Computed properties of Au2BiSbS4 (Cc)

The starting structure is that of AgSbS2 (C2/c), with half of the Sb replaced by Bi and Ag replaced by Au in one ordered arrangement.

We optimised the atoms and lattice with plane-wave PBE, keeping the symmetry. We then ran the hybrid HSE06 and r2SCAN on the result.

Computing times, on virtual CPUs of a shared Intel Xeon (Granite Rapids) server
Method | k-points | One run
PBE | 7×7×2 | 5.4 min on 2 CPUs
r2SCAN | 7×7×2 | 5.4 min on 2 CPUs
HSE06 | 4×4×1 | 19 min on 2 CPUs
One run is the wall time to compute the 16-atom cell from scratch, at fixed geometry with those k-points, plus any analysis of its bands, orbitals and charges, which differs between methods.

A machine-learned potential finds that this structure, once disturbed, distorts and gains at least 10 meV per atom. The HSE06 k-mesh misses a band edge, which was reached by a step of 0.09 eV along the PBE bands. Spin-orbit coupling is left out of the properties listed below, though the crystal holds Bi. The formation energy's elemental references include the S8 molecule. In PBE, the valence edge lies off the points of symmetry and was only roughly located, which at times puts the hole mass 10% or more off. A review of the runs doubts the band gap from r2SCAN, as the k-points may have missed a band edge, or a crossing of bands.

data_Au2BiSbS4
_symmetry_space_group_name_H-M 'Cc'
_symmetry_Int_Tables_number 9
_cell_length_a 18.833
_cell_length_b 4.214
_cell_length_c 14.257
_cell_angle_alpha 90
_cell_angle_beta 106.05
_cell_angle_gamma 90
loop_
_atom_site_label
_atom_site_fract_x
_atom_site_fract_y
_atom_site_fract_z
S1 0.0809 0.5526 0.1555
S2 0.4223 0.0491 0.3477
S3 0.2136 0.0534 0.3314
S4 0.2811 0.5405 0.1614
Sb1 0.1794 0.0976 0.1528
Au1 0.0011 0.4982 0.0021
Au2 0.0021 0.5273 0.2523
Bi1 0.3195 0.5653 0.3467

Bi has 5 S at 2.54 to 2.91 Å; Sb has 5 S at 2.45 to 3.01 Å.

Property | Method and value
Band gap (eV) | PBE gives 1.27, HSE06 gives 2.00, r2SCAN gives 1.52
Formation energy (eV/atom) | PBE gives −0.201
Volume per atom (Å³) | PBE gives 33.98
Harmonic-mean hole mass (m_e) | PBE gives 0.67

In PBE the gap is indirect; the valence edge is mainly S p and Au d. The machine-learned potential PET-OMAD-S has no result, as it relaxes the parent to another structure.